Relaxed structures: Y2O3

A uniaxial stress strained Y2O3 along [100]. Positive strain is tensile. The atoms and the rest of the lattice relaxed, so that the only stress is the imposed one.

Y2O3 (C2/m), +0.75% uniaxial strain along [100], relaxed in HSE06:
{"group": "C2/m", "cell": {"a": 14.04, "b": 3.47, "c": 8.585, "beta": 100.45}, "sites": [["O", "2a", 0, 0, 0], ["O", "4i", 0.0297, 0, 0.6573], ["O", "4i", 0.127, 0.5, 0.282], ["O", "4i", 0.1746, 0.5, 0.9693], ["O", "4i", 0.2074, 0.5, 0.6227], ["Y", "4i", 0.0322, 0.5, 0.8144], ["Y", "4i", 0.1353, 0, 0.488], ["Y", "4i", 0.1914, 0, 0.1373]]}

Y2O3 (C2/m), +0.75% uniaxial strain along [100], relaxed in PBEsol:
{"group": "C2/m", "cell": {"a": 13.935, "b": 3.461, "c": 8.551, "beta": 100.31}, "sites": [["O", "2a", 0, 0, 0], ["O", "4i", 0.0288, 0, 0.6566], ["O", "4i", 0.1277, 0.5, 0.2825], ["O", "4i", 0.1747, 0.5, 0.9696], ["O", "4i", 0.2068, 0.5, 0.6234], ["Y", "4i", 0.0325, 0.5, 0.8138], ["Y", "4i", 0.1351, 0, 0.4874], ["Y", "4i", 0.191, 0, 0.1373]]}

Y2O3 (C2/m), +0.75% uniaxial strain along [100], relaxed in r2SCAN:
{"group": "C2/m", "cell": {"a": 14.051, "b": 3.479, "c": 8.605, "beta": 100.34}, "sites": [["O", "2a", 0, 0, 0], ["O", "4i", 0.0294, 0, 0.6569], ["O", "4i", 0.1272, 0.5, 0.2822], ["O", "4i", 0.1746, 0.5, 0.9693], ["O", "4i", 0.2071, 0.5, 0.6231], ["Y", "4i", 0.0326, 0.5, 0.8141], ["Y", "4i", 0.1351, 0, 0.4877], ["Y", "4i", 0.1911, 0, 0.1374]]}

Y2O3 (C2/m), +1.5% uniaxial strain along [100], relaxed in HSE06:
{"group": "C2/m", "cell": {"a": 14.145, "b": 3.461, "c": 8.576, "beta": 100.58}, "sites": [["O", "2a", 0, 0, 0], ["O", "4i", 0.0301, 0, 0.6574], ["O", "4i", 0.1266, 0.5, 0.282], ["O", "4i", 0.1745, 0.5, 0.969], ["O", "4i", 0.2078, 0.5, 0.6227], ["Y", "4i", 0.0319, 0.5, 0.815], ["Y", "4i", 0.1351, 0, 0.4882], ["Y", "4i", 0.1919, 0, 0.1377]]}

Y2O3 (C2/m), +1.5% uniaxial strain along [100], relaxed in PBEsol:
{"group": "C2/m", "cell": {"a": 14.039, "b": 3.451, "c": 8.543, "beta": 100.45}, "sites": [["O", "2a", 0, 0, 0], ["O", "4i", 0.0292, 0, 0.6566], ["O", "4i", 0.1272, 0.5, 0.2824], ["O", "4i", 0.1747, 0.5, 0.9691], ["O", "4i", 0.2073, 0.5, 0.6232], ["Y", "4i", 0.0322, 0.5, 0.8145], ["Y", "4i", 0.1349, 0, 0.4876], ["Y", "4i", 0.1915, 0, 0.1376]]}

Y2O3 (C2/m), +1.5% uniaxial strain along [100], relaxed in r2SCAN:
{"group": "C2/m", "cell": {"a": 14.156, "b": 3.47, "c": 8.597, "beta": 100.48}, "sites": [["O", "2a", 0, 0, 0], ["O", "4i", 0.0298, 0, 0.657], ["O", "4i", 0.1268, 0.5, 0.2821], ["O", "4i", 0.1746, 0.5, 0.9689], ["O", "4i", 0.2075, 0.5, 0.623], ["Y", "4i", 0.0323, 0.5, 0.8148], ["Y", "4i", 0.135, 0, 0.4879], ["Y", "4i", 0.1916, 0, 0.1377]]}

Y2O3 (C2/m), +2.25% uniaxial strain along [100], relaxed in HSE06:
{"group": "C2/m", "cell": {"a": 14.25, "b": 3.452, "c": 8.567, "beta": 100.71}, "sites": [["O", "2a", 0, 0, 0], ["O", "4i", 0.0305, 0, 0.6575], ["O", "4i", 0.1262, 0.5, 0.2821], ["O", "4i", 0.1745, 0.5, 0.9687], ["O", "4i", 0.2081, 0.5, 0.6227], ["Y", "4i", 0.0317, 0.5, 0.8156], ["Y", "4i", 0.135, 0, 0.4885], ["Y", "4i", 0.1923, 0, 0.138]]}

Y2O3 (C2/m), +2.25% uniaxial strain along [100], relaxed in PBEsol:
{"group": "C2/m", "cell": {"a": 14.143, "b": 3.442, "c": 8.534, "beta": 100.59}, "sites": [["O", "2a", 0, 0, 0], ["O", "4i", 0.0295, 0, 0.6566], ["O", "4i", 0.1268, 0.5, 0.2823], ["O", "4i", 0.1746, 0.5, 0.9686], ["O", "4i", 0.2077, 0.5, 0.623], ["Y", "4i", 0.032, 0.5, 0.8152], ["Y", "4i", 0.1347, 0, 0.4878], ["Y", "4i", 0.1919, 0, 0.1379]]}

Y2O3 (C2/m), +2.25% uniaxial strain along [100], relaxed in r2SCAN:
{"group": "C2/m", "cell": {"a": 14.261, "b": 3.461, "c": 8.587, "beta": 100.61}, "sites": [["O", "2a", 0, 0, 0], ["O", "4i", 0.0302, 0, 0.657], ["O", "4i", 0.1263, 0.5, 0.2821], ["O", "4i", 0.1745, 0.5, 0.9685], ["O", "4i", 0.2079, 0.5, 0.6229], ["Y", "4i", 0.032, 0.5, 0.8154], ["Y", "4i", 0.1348, 0, 0.4881], ["Y", "4i", 0.1921, 0, 0.138]]}

Y2O3 (C2/m), +2.25% uniaxial strain along [100], other dimensions held, relaxed in HSE06:
{"group": "C2/m", "cell": {"a": 14.249, "b": 3.48, "c": 8.6, "beta": 100.54}, "sites": [["O", "2a", 0, 0, 0], ["O", "4i", 0.0308, 0, 0.658], ["O", "4i", 0.1261, 0.5, 0.282], ["O", "4i", 0.1745, 0.5, 0.9691], ["O", "4i", 0.2084, 0.5, 0.6222], ["Y", "4i", 0.0317, 0.5, 0.8151], ["Y", "4i", 0.1355, 0, 0.4888], ["Y", "4i", 0.1921, 0, 0.1374]]}

Y2O3 (C2/m), +2.25% uniaxial strain along [100], other dimensions held, relaxed in PBEsol:
{"group": "C2/m", "cell": {"a": 14.143, "b": 3.471, "c": 8.564, "beta": 100.39}, "sites": [["O", "2a", 0, 0, 0], ["O", "4i", 0.0297, 0, 0.6572], ["O", "4i", 0.1268, 0.5, 0.2823], ["O", "4i", 0.1746, 0.5, 0.9691], ["O", "4i", 0.2078, 0.5, 0.6226], ["Y", "4i", 0.0319, 0.5, 0.8147], ["Y", "4i", 0.1351, 0, 0.4881], ["Y", "4i", 0.1917, 0, 0.1374]]}

Y2O3 (C2/m), +2.25% uniaxial strain along [100], other dimensions held, relaxed in r2SCAN:
{"group": "C2/m", "cell": {"a": 14.261, "b": 3.489, "c": 8.619, "beta": 100.42}, "sites": [["O", "2a", 0, 0, 0], ["O", "4i", 0.0304, 0, 0.6576], ["O", "4i", 0.1263, 0.5, 0.2821], ["O", "4i", 0.1746, 0.5, 0.9689], ["O", "4i", 0.2081, 0.5, 0.6225], ["Y", "4i", 0.032, 0.5, 0.8149], ["Y", "4i", 0.1352, 0, 0.4884], ["Y", "4i", 0.1918, 0, 0.1375]]}
